Relaxed structures: Ga2SeS

The S and Se atoms of Ga2SeS were arranged in different patterns on the sites that they share. All patterns used one cell of 16 atoms with 8 of these sites, and the atoms and the lattice relaxed.

Ga2SeS (P-6m2), P-6m2 order with 33% unlike pairs, relaxed in PBE+D3(BJ) (GPAW):
{"group": "P-6m2", "cell": {"a": 3.694, "c": 15.604}, "sites": [["Ga", "2g", 0, 0, 0.0787], ["Ga", "2i", "2/3", "1/3", 0.4216], ["S", "2i", "2/3", "1/3", 0.1464], ["Se", "2h", "1/3", "2/3", 0.3431]]}

Ga2SeS (P3m1), P3m1 order with 33% unlike pairs, relaxed in PBE+D3(BJ) (GPAW):
{"group": "P3m1", "cell": {"a": 3.695, "c": 15.621}, "sites": [["Ga", "1a", 0, 0, 0.0814], ["Ga", "1a", 0, 0, 0.9244], ["Ga", "1c", "2/3", "1/3", 0.4237], ["Ga", "1c", "2/3", "1/3", 0.5807], ["S", "1b", "1/3", "2/3", 0.6486], ["S", "1c", "2/3", "1/3", 0.1493], ["Se", "1b", "1/3", "2/3", 0.3456], ["Se", "1c", "2/3", "1/3", 0.8463]]}
